Relaxed structures: InAl3AsSb3

In InAl3AsSb3, every Sb atom was replaced by P or Bi. Each began in the structure of InAl3AsSb3, and the atoms and the lattice relaxed within its symmetry.

InAl3AsBi3 (Cm), held on the lattice of InAl3AsSb3, relaxed in r2SCAN (VASP):
{"group": "Cm", "cell": {"a": 14.385, "b": 4.346, "c": 7.536, "beta": 100.02}, "sites": [["Al", "2a", 0.016, 0, 0.0013], ["Al", "2a", 0.2409, 0.5, 0.2233], ["Al", "2a", 0.2465, 0, 0.7738], ["As", "2a", 0.1876, 0, 0.0645], ["Bi", "2a", 0.1965, 0.5, 0.5638], ["Bi", "2a", 0.4294, 0.5, 0.2851], ["Bi", "2a", 0.4371, 0, 0.8358], ["In", "2a", 0.496, 0, 0.5025]]}

InAl3AsBi3 (Cm), held on the lattice of InAl3AsSb3, relaxed in PBEsol (VASP):
{"group": "Cm", "cell": {"a": 14.347, "b": 4.338, "c": 7.511, "beta": 100.06}, "sites": [["Al", "2a", 0.0168, 0, 0], ["Al", "2a", 0.241, 0.5, 0.2237], ["Al", "2a", 0.2457, 0, 0.7738], ["As", "2a", 0.1885, 0, 0.0662], ["Bi", "2a", 0.1962, 0.5, 0.5637], ["Bi", "2a", 0.4298, 0.5, 0.2841], ["Bi", "2a", 0.4365, 0, 0.8359], ["In", "2a", 0.4956, 0, 0.5026]]}
